Relaxed structures: Au3In2Sn

The outermost plane of In on both faces of a (010) film of Au3In2Sn was replaced by Ag, Sb or Bi. The film has 24 atoms in its cell. They relaxed, at the in-plane lattice that an earlier step gave it.

A (010) film of Au3In2Sn, about 8 Å thick (on the ordered crystal's own axes), relaxed in PBEsol:
24
Lattice="8.948 0.0981 0 -3.7342 7.495 0 0 0 18.7686" pbc="T T F"
In 7.928 2.029 6.324
In 3.897 4.065 6.472
Sn -0.693 7.257 6.544
Au 1.632 5.679 6.841
Au 4.128 6.807 6.991
Au -0.864 4.576 7.14
Au 0.916 0.846 8.019
Au 6.013 3.075 8.099
Au 3.489 1.91 8.245
Sn 5.836 0.305 8.6
In 1.244 3.575 8.638
In 6.097 5.752 8.766
In -0.883 1.841 10.003
In 3.97 4.018 10.13
Sn -0.622 7.288 10.169
Au 1.725 5.683 10.523
Au -0.799 4.518 10.67
Au 4.298 6.747 10.75
Au 6.078 3.017 11.629
Au 1.086 0.786 11.778
Au 3.581 1.914 11.928
Sn 5.906 0.336 12.225
In 1.317 3.528 12.296
In -2.715 5.564 12.445

A (010) film of Au3In2Sn, about 8 Å thick (on the ordered crystal's own axes), relaxed in r2SCAN:
24
Lattice="8.948 0.0981 0 -3.7342 7.495 0 0 0 18.7686" pbc="T T F"
In 7.907 2.069 6.239
In 3.832 4.077 6.313
Sn -0.806 7.299 6.28
Au 1.57 5.759 6.807
Au 4.091 6.824 6.964
Au -0.906 4.64 7.087
Au 0.913 0.879 7.93
Au 5.978 3.122 8.019
Au 3.482 1.904 8.087
Sn 5.799 0.316 8.63
In 1.232 3.64 8.647
In 6.09 5.791 8.788
In -0.876 1.802 9.981
In 3.982 3.953 10.121
Sn -0.585 7.277 10.138
Au -0.764 4.471 10.749
Au 1.732 5.69 10.682
Au 4.301 6.715 10.839
Au 6.12 2.953 11.681
Au 1.122 0.769 11.805
Au 3.643 1.835 11.961
Sn 6.02 0.294 12.488
In 1.382 3.516 12.456
In -2.693 5.524 12.529

A (010) film of Au3In2Sn, about 8 Å thick (on the ordered crystal's own axes), with Ag for the outermost In, relaxed in PBEsol:
24
Lattice="8.948 0.0981 0 -3.7342 7.495 0 0 0 19.1205" pbc="T T F"
Sn 3.165 0.184 6.266
Au 1.537 6.153 7.012
Au 3.936 7.374 7.021
Ag -1.059 2.533 7.074
Ag 3.78 4.583 7.372
Au -1.035 5.276 7.637
Au 1.074 0.966 7.804
In 1.276 3.733 8.329
Au 3.584 2.003 8.425
Au 5.933 3.447 8.761
In 5.556 6.127 8.905
Sn 5.866 0.529 9.076
Sn -0.653 7.064 10.044
In -0.342 1.466 10.215
Au -0.719 4.147 10.359
Au 1.629 5.59 10.696
In 3.937 3.86 10.791
Au 4.14 6.627 11.316
Au 6.249 2.317 11.484
Ag 1.433 3.01 11.748
Ag 6.273 5.06 12.046
Au 1.278 0.219 12.1
Au 3.677 1.441 12.109
Sn 2.049 7.409 12.855

A (010) film of Au3In2Sn, about 8 Å thick (on the ordered crystal's own axes), with Ag for the outermost In, relaxed in r2SCAN:
24
Lattice="8.948 0.0981 0 -3.7342 7.495 0 0 0 19.1205" pbc="T T F"
Sn 3.049 0.206 6.225
Ag -1.18 2.591 6.845
Au 1.472 6.187 6.924
Au 3.873 7.405 6.923
Ag 3.747 4.592 7.264
Au -1.099 5.291 7.596
Au 0.957 1.067 7.745
In 1.216 3.789 8.302
Au 3.513 2.014 8.4
Au 5.909 3.476 8.709
In 5.519 6.182 8.843
Sn 5.822 0.592 9.013
Sn -0.609 7.001 10.108
In -0.305 1.411 10.277
Au -0.695 4.117 10.412
Au 1.701 5.579 10.72
In 3.997 3.804 10.819
Au 4.257 6.526 11.375
Au 6.313 2.302 11.525
Ag 1.467 3.001 11.856
Au 1.341 0.188 12.197
Au 3.742 1.406 12.197
Ag 6.394 5.002 12.276
Sn 2.165 7.387 12.895

A (010) film of Au3In2Sn, about 8 Å thick (on the ordered crystal's own axes), with Sb for the outermost In, relaxed in PBEsol:
24
Lattice="8.948 0.0981 0 -3.7342 7.495 0 0 0 19.1205" pbc="T T F"
Sb 4.16 4.01 6.365
Sb -0.502 1.589 6.562
Sn -0.492 7.139 6.823
Au 1.874 5.466 6.898
Au -0.606 4.368 7.009
Au 4.437 6.533 7.353
Au 6.277 2.784 7.799
Au 3.663 2.047 8.338
Sn 5.871 0.108 8.631
Au 1.103 0.701 8.625
In 1.31 3.498 8.809
In -2.499 5.309 8.87
In 7.713 2.284 10.251
In 3.904 4.095 10.312
Au 4.11 6.892 10.495
Sn -0.657 7.485 10.49
Au 1.551 5.546 10.782
Au -1.063 4.809 11.322
Au 0.777 1.061 11.767
Au 5.82 3.225 12.112
Au 3.34 2.127 12.223
Sn 5.706 0.454 12.298
Sb 5.715 6.004 12.559
Sb 1.054 3.583 12.756

A (010) film of Au3In2Sn, about 8 Å thick (on the ordered crystal's own axes), with Bi for the outermost In, relaxed in PBEsol:
24
Lattice="8.948 0.0981 0 -3.7342 7.495 0 0 0 19.1205" pbc="T T F"
Bi -0.431 2.191 6.44
Bi 4.374 4.177 6.416
Sn 3.512 0.074 6.728
Au 1.93 5.878 6.761
Au 4.408 7.04 6.945
Au -0.531 5.102 7.985
Au 6.533 3.098 8.224
In 1.803 3.611 8.22
Au 1.302 0.849 8.317
Au 3.979 2.069 8.731
Sn 6.079 0.278 8.774
In 5.758 5.687 8.938
In -0.544 1.906 10.183
Sn -0.865 7.315 10.347
Au 1.235 5.524 10.39
Au 3.912 6.744 10.803
In 3.411 3.982 10.901
Au -1.319 4.495 10.897
Au 5.745 2.491 11.136
Au 0.806 0.553 12.175
Au 3.283 1.715 12.359
Sn 1.702 7.519 12.392
Bi 0.84 3.416 12.704
Bi 5.645 5.402 12.68

A (010) film of Au3In2Sn, about 8 Å thick (on the ordered crystal's own axes), with Bi for the outermost In, relaxed in r2SCAN:
24
Lattice="8.948 0.0981 0 -3.7342 7.495 0 0 0 19.1205" pbc="T T F"
Bi 4.363 4.188 6.335
Bi -0.326 2.187 6.363
Sn 3.526 0.14 6.663
Au 1.945 5.933 6.669
Au 4.472 7.038 6.884
Au -0.539 5.144 7.847
Au 6.587 3.077 8.127
In 1.844 3.661 8.174
Au 1.319 0.882 8.351
Sn 6.102 0.268 8.737
Au 4.023 2.086 8.763
In 5.788 5.658 8.911
In -0.574 1.935 10.21
Au 1.191 5.507 10.357
Sn -0.888 7.325 10.383
Au 3.895 6.711 10.769
In 3.37 3.932 10.947
Au -1.373 4.516 10.994
Au 5.753 2.45 11.274
Au 0.742 0.555 12.236
Au 3.269 1.66 12.451
Sn 1.688 7.453 12.457
Bi 0.851 3.405 12.785
Bi 5.54 5.406 12.757
